Relaxed structures: SnSi5C4Ge2

One point defect at a time was put into SnSi5C4Ge2: C vacancy (site 2 of 4); Sn-on-Si antisite (site 1 of 5); Si vacancy (site 2 of 5). The perfect cell has 24 atoms. Its lattice was held, and the atoms relaxed.

SnSi5C4Ge2 (P1), relaxed in PBEsol (VASP):
24
Lattice="0 6.4426 0 -0.0792 -3.2213 -5.7351 -9.1575 -1.6107 -0.1236" pbc="T T T"
Ge -8.356 -3.22 -5.031
Ge -8.356 0.001 -5.031
C -1.897 0 -4.965
C -1.897 3.221 -4.965
Ge -5.398 -1.612 -4.94
Ge -5.398 1.609 -4.94
Si -2.033 0 -2.957
Si -2.033 3.221 -2.957
Si -5.075 -1.611 -2.681
Si -8.231 0 -2.704
Si -5.075 1.61 -2.681
Si -8.231 3.222 -2.704
C -3.981 0 -2.405
C -3.981 3.221 -2.405
C -7.184 -1.61 -2.272
C -7.184 1.611 -2.272
C -1.135 1.611 -2.131
C -1.135 4.832 -2.131
Si -7.174 1.612 -0.429
Si -7.174 4.833 -0.429
Sn -3.708 -0.001 -0.245
Sn -3.708 3.22 -0.245
Si -1.189 1.611 -0.092
Si -1.189 4.832 -0.092

SnSi5C4Ge2 (P1), relaxed in LDA (CP2K):
24
Lattice="0 6.4514 0 -0.0615 -3.2257 -5.681 -8.9918 -1.6128 -0.0965" pbc="T T T"
Ge -8.165 -3.226 -4.972
Ge -8.165 0 -4.972
Ge -5.272 -1.613 -4.89
C -1.865 0 -4.926
Ge -5.272 1.613 -4.89
C -1.865 3.226 -4.926
Si -1.99 0 -2.926
Si -1.99 3.226 -2.926
Si -4.997 -1.613 -2.658
Si -8.052 0 -2.669
Si -4.997 1.613 -2.658
Si -8.052 3.226 -2.669
C -3.922 0 -2.348
C -3.922 3.226 -2.348
C -7.027 -1.613 -2.217
C -7.027 1.613 -2.217
C -1.098 1.613 -2.111
C -1.098 4.839 -2.111
Si -7.055 1.613 -0.387
Si -7.055 4.838 -0.387
Sn -3.669 0 -0.221
Sn -3.669 3.225 -0.221
Si -1.161 1.613 -0.079
Si -1.161 4.839 -0.079

A neutral C vacancy (site 2 of 4) in SnSi5C4Ge2 (P1), 24-atom cell, relaxed in PBEsol (VASP):
23
Lattice="0 6.4426 0 -0.0792 -3.2213 -5.7351 -9.1575 -1.6107 -0.1236" pbc="T T T"
Si -1.298 -1.611 -5.721
Ge -8.32 -3.25 -5.048
Ge -5.343 1.362 -4.979
C -2.011 3.221 -5.006
Ge -5.445 -1.44 -4.949
Ge -8.434 0.039 -4.888
C -1.9 0.027 -4.912
Si -2.133 3.154 -3.056
Si -2.148 0.098 -2.969
Si -5.104 -1.608 -2.712
Si -5.086 1.63 -2.737
Si -8.132 3.232 -2.715
Si -8.057 0.018 -2.535
C -4.037 3.248 -2.513
C -4.073 -0.004 -2.371
C -7.022 -1.638 -2.261
C -6.996 1.663 -2.267
C -1.106 4.83 -2.118
Si -7.241 1.703 -0.428
Sn -3.566 3.104 -0.414
Si -7.15 4.748 -0.418
Sn -3.857 0.002 -0.208
Si -1.206 4.854 -0.081

A neutral C vacancy (site 2 of 4) in SnSi5C4Ge2 (P1), 24-atom cell, relaxed in LDA (CP2K):
23
Lattice="0 6.4514 0 -0.0615 -3.2257 -5.681 -8.9918 -1.6128 -0.0965" pbc="T T T"
Si -1.293 -1.624 -5.667
Ge -8.189 -3.22 -5.008
Ge -5.283 -1.643 -4.891
Ge -8.181 -0.019 -4.856
C -1.925 0.006 -4.917
Ge -5.252 1.66 -4.922
C -1.899 3.193 -4.901
Si -2.109 0.039 -2.98
Si -2.075 3.199 -2.968
Si -5.02 -1.639 -2.67
Si -4.976 1.646 -2.701
Si -7.988 3.231 -2.686
Si -7.904 0.018 -2.525
C -4.006 -0.022 -2.395
C -3.935 3.248 -2.367
C -6.907 -1.653 -2.205
C -6.861 1.664 -2.233
C -1.071 4.826 -2.095
Si -7.055 1.657 -0.415
Si -7.066 4.782 -0.384
Sn -3.652 0.038 -0.295
Sn -3.701 3.208 -0.251
Si -1.152 4.823 -0.052

A neutral Sn-on-Si antisite (site 1 of 5) in SnSi5C4Ge2 (P1), 24-atom cell, relaxed in PBEsol (VASP):
24
Lattice="0 6.4426 0 -0.0792 -3.2213 -5.7351 -9.1575 -1.6107 -0.1236" pbc="T T T"
C -1.909 -3.223 -5.187
Ge -8.354 -3.236 -4.999
Ge -8.334 0.011 -5.009
C -1.876 0.002 -5.017
Ge -5.409 -1.703 -4.928
Ge -5.398 1.709 -4.901
Si -1.944 -0.003 -2.964
Sn -2.072 3.225 -2.999
Si -5.169 -1.604 -2.678
Si -8.2 -0.016 -2.694
Si -5.185 1.598 -2.65
Si -8.187 3.239 -2.685
C -4.013 -0.003 -2.472
C -7.143 -1.597 -2.25
C -4.233 3.22 -2.266
C -7.19 1.599 -2.242
C -0.994 1.503 -2.095
C -0.99 4.942 -2.093
Sn -3.722 -0.002 -0.355
Si -7.192 1.603 -0.399
Si -7.155 4.836 -0.405
Si -1.146 1.608 -0.139
Sn -3.771 3.226 -0.133
Si -1.136 4.835 -0.14

A neutral Sn-on-Si antisite (site 1 of 5) in SnSi5C4Ge2 (P1), 24-atom cell, relaxed in LDA (CP2K):
24
Lattice="0 6.4514 0 -0.0615 -3.2257 -5.681 -8.9918 -1.6128 -0.0965" pbc="T T T"
C -1.872 -3.227 -5.138
Ge -8.15 0.008 -4.952
C -1.844 0.001 -4.974
Ge -8.164 -3.234 -4.942
Ge -5.28 -1.667 -4.874
Ge -5.27 1.668 -4.856
Sn -2.009 3.227 -2.972
Si -1.921 -0.002 -2.928
Si -8.036 -0.019 -2.657
Si -5.063 -1.609 -2.646
Si -5.079 1.606 -2.629
Si -8.024 3.247 -2.648
C -3.941 -0.002 -2.395
C -7.005 -1.599 -2.196
C -7.052 1.602 -2.193
C -4.135 3.225 -2.239
C -0.976 1.506 -2.077
C -0.974 4.946 -2.075
Si -7.069 1.608 -0.363
Si -7.04 4.844 -0.364
Sn -3.694 -0.001 -0.3
Si -1.123 1.607 -0.126
Sn -3.712 3.226 -0.138
Si -1.116 4.845 -0.126

A neutral Si vacancy (site 2 of 5) in SnSi5C4Ge2 (P1), 24-atom cell, relaxed in PBEsol (VASP):
23
Lattice="0 6.4426 0 -0.0792 -3.2213 -5.7351 -9.1575 -1.6107 -0.1236" pbc="T T T"
Ge -8.131 -3.263 -5.098
Ge -5.287 -1.44 -4.879
C -1.632 0.072 -4.907
Ge -5.632 1.595 -4.915
C -1.823 3.323 -4.908
Si -8.021 -0.06 -2.884
Si -1.871 0.021 -2.908
Si -1.93 3.253 -2.918
Si -8.088 3.166 -2.776
Si -4.992 1.6 -2.666
Si -5.062 -1.636 -2.581
C -3.925 -0.011 -2.319
C -3.92 3.225 -2.334
C -7.03 1.564 -2.219
C -0.993 4.838 -2.188
C -7.122 -1.717 -2.103
C -1.071 1.64 -2.095
Si -7.147 1.853 -0.373
Si -7.582 4.194 -0.265
Sn -3.52 3.402 -0.153
Sn -3.688 -0.043 -0.134
Si -1.059 1.658 -0.076
Ge -0.772 4.978 -0.05

A neutral Si vacancy (site 2 of 5) in SnSi5C4Ge2 (P1), 24-atom cell, relaxed in LDA (CP2K):
23
Lattice="0 6.4514 0 -0.0615 -3.2257 -5.681 -8.9918 -1.6128 -0.0965" pbc="T T T"
Ge -7.951 -3.269 -5.036
C -1.595 0.078 -4.872
C -1.786 3.328 -4.872
Ge -5.153 -1.469 -4.834
Ge -5.485 1.57 -4.841
Si -1.829 0.024 -2.882
Si -1.885 3.261 -2.894
Si -7.895 -0.047 -2.81
Si -7.936 3.18 -2.74
Si -4.967 -1.637 -2.559
Si -4.908 1.603 -2.615
C -3.852 -0.01 -2.272
C -3.844 3.23 -2.289
C -6.907 1.581 -2.163
C -0.963 4.85 -2.176
C -6.992 -1.717 -2.062
C -1.015 1.645 -2.086
Si -7.024 1.865 -0.332
Si -7.433 4.203 -0.23
Sn -3.644 -0.058 -0.121
Si -1.031 1.663 -0.069
Sn -3.475 3.389 -0.139
Ge -0.759 4.994 -0.047
